Relaxed structures: In8N3Sb5

One point defect at a time was put into In8N3Sb5: In vacancy (site 1 of 8); In interstitial. The perfect cell has 48 atoms. Its lattice was held, and the atoms relaxed.

In8N3Sb5 (Cm), relaxed in r2SCAN:
{"group": "Cm", "cell": {"a": 7.272, "b": 4.198, "c": 28.471, "beta": 94.88}, "sites": [["In", "2a", 0.0017, 0.5, 0.5049], ["In", "2a", 0.1288, 0.5, 0.8868], ["In", "2a", 0.1373, 0, 0.4124], ["In", "2a", 0.2475, 0, 0.7423], ["In", "2a", 0.2559, 0.5, 0.2679], ["In", "2a", 0.3655, 0.5, 0.5962], ["In", "2a", 0.3749, 0, 0.1245], ["In", "2a", 0.4929, 0.5, 0.9784], ["N", "2a", 0.0268, 0.5, 0.5803], ["N", "2a", 0.1542, 0.5, 0.9623], ["N", "2a", 0.1625, 0, 0.4875], ["Sb", "2a", 0.0267, 0, 0.08], ["Sb", "2a", 0.28, 0, 0.8404], ["Sb", "2a", 0.2884, 0.5, 0.3656], ["Sb", "2a", 0.3992, 0.5, 0.6975], ["Sb", "2a", 0.4077, 0, 0.2232]]}

In8N3Sb5 (Cm), relaxed in PBEsol:
{"group": "Cm", "cell": {"a": 7.186, "b": 4.149, "c": 28.575, "beta": 94.81}, "sites": [["In", "2a", 0.0017, 0.5, 0.5048], ["In", "2a", 0.1291, 0.5, 0.8877], ["In", "2a", 0.1375, 0, 0.4131], ["In", "2a", 0.2477, 0, 0.7427], ["In", "2a", 0.2562, 0.5, 0.2685], ["In", "2a", 0.3651, 0.5, 0.5953], ["In", "2a", 0.3749, 0, 0.1251], ["In", "2a", 0.493, 0.5, 0.978], ["N", "2a", 0.0267, 0.5, 0.5803], ["N", "2a", 0.1544, 0.5, 0.9627], ["N", "2a", 0.1626, 0, 0.4876], ["Sb", "2a", 0.0264, 0, 0.0794], ["Sb", "2a", 0.2798, 0, 0.8401], ["Sb", "2a", 0.2882, 0.5, 0.3654], ["Sb", "2a", 0.399, 0.5, 0.6965], ["Sb", "2a", 0.4076, 0, 0.2229]]}

A neutral In vacancy (site 1 of 8) in In8N3Sb5 (Cm), 48-atom cell, relaxed in r2SCAN:
47
Lattice="-6.2976 3.6359 0 6.2976 3.6359 0 -2.0992 -1.212 -28.3674" pbc="T T T"
Sb 4.195 2.422 -26.576
Sb -4.198 2.421 -26.037
Sb -0.002 2.426 -26.037
In -2.098 1.009 -24.916
In 2.268 1.31 -24.917
In -0.175 4.951 -24.916
Sb -2.099 1.201 -22.089
Sb 2.104 1.215 -22.088
Sb -0.009 4.854 -22.089
In -0.001 0 -20.801
In -2.1 3.634 -20.809
In 2.097 3.636 -20.809
Sb 0.003 0.002 -18.009
Sb -2.102 3.627 -18.018
Sb 2.09 3.638 -18.018
In -4.199 2.421 -16.672
In -0.003 2.425 -16.672
In 4.193 2.421 -16.688
N 4.186 2.417 -14.553
N -4.188 2.417 -14.54
N -0.001 2.437 -14.54
In -2.127 1.226 -14.042
In 2.128 1.229 -14.042
In -0.002 4.817 -14.042
N -2.102 1.211 -11.904
N 2.106 1.216 -11.904
N -0.002 4.846 -11.904
In -0.002 -0.001 -11.477
In -2.098 3.64 -11.416
In 2.103 3.635 -11.416
Sb 0.002 0.001 -8.629
Sb -2.097 3.636 -8.533
Sb 2.1 3.637 -8.533
In -4.236 2.448 -7.256
In 0.002 2.38 -7.256
In 4.239 2.447 -7.257
Sb -4.218 2.438 -4.459
Sb 0.002 2.4 -4.459
Sb 4.222 2.438 -4.46
In -2.099 1.214 -3.005
In 2.103 1.214 -3.005
In 0.002 4.847 -3.005
N -2.855 1.65 -1.149
N 2.86 1.651 -1.149
N 0.002 3.974 -1.149
In -2.097 3.637 -0.556
In 2.101 3.638 -0.556

A neutral In vacancy (site 1 of 8) in In8N3Sb5 (Cm), 48-atom cell, relaxed in PBEsol:
47
Lattice="-6.2235 3.5931 0 6.2235 3.5931 0 -2.0745 -1.1977 -28.4746" pbc="T T T"
Sb 4.144 2.393 -26.732
Sb -4.148 2.394 -26.143
Sb -0.001 2.397 -26.143
In -2.074 0.97 -25.014
In 2.265 1.308 -25.008
In -0.197 4.906 -25.014
Sb -2.075 1.196 -22.2
Sb 2.074 1.197 -22.193
Sb -0.002 4.791 -22.2
In -0.011 -0.006 -20.872
In -2.073 3.601 -20.875
In 2.082 3.59 -20.875
Sb 0.004 0.002 -18.092
Sb -2.078 3.582 -18.096
Sb 2.063 3.596 -18.096
In -4.153 2.393 -16.71
In -0.004 2.394 -16.71
In 4.145 2.393 -16.727
N -4.147 2.394 -14.589
N 0 2.398 -14.589
N 4.145 2.393 -14.603
In -2.089 1.204 -14.093
In 2.09 1.207 -14.093
In -0.002 4.775 -14.093
N -2.077 1.197 -11.948
N 2.08 1.201 -11.948
N -0.001 4.789 -11.948
In 0 0 -11.533
In -2.074 3.595 -11.476
In 2.076 3.593 -11.476
Sb 0.004 0.002 -8.684
Sb -2.072 3.593 -8.585
Sb 2.076 3.595 -8.585
In 0.003 2.347 -7.263
In -4.19 2.422 -7.263
In 4.194 2.422 -7.266
Sb -4.138 2.392 -4.471
Sb 0.003 2.407 -4.471
Sb 4.144 2.392 -4.474
In -2.041 1.181 -2.99
In 2.048 1.182 -2.99
In 0.002 4.828 -2.99
N -2.83 1.636 -1.156
N 2.832 1.635 -1.153
N 0.002 3.917 -1.156
In -2.073 3.594 -0.549
In 2.076 3.594 -0.549
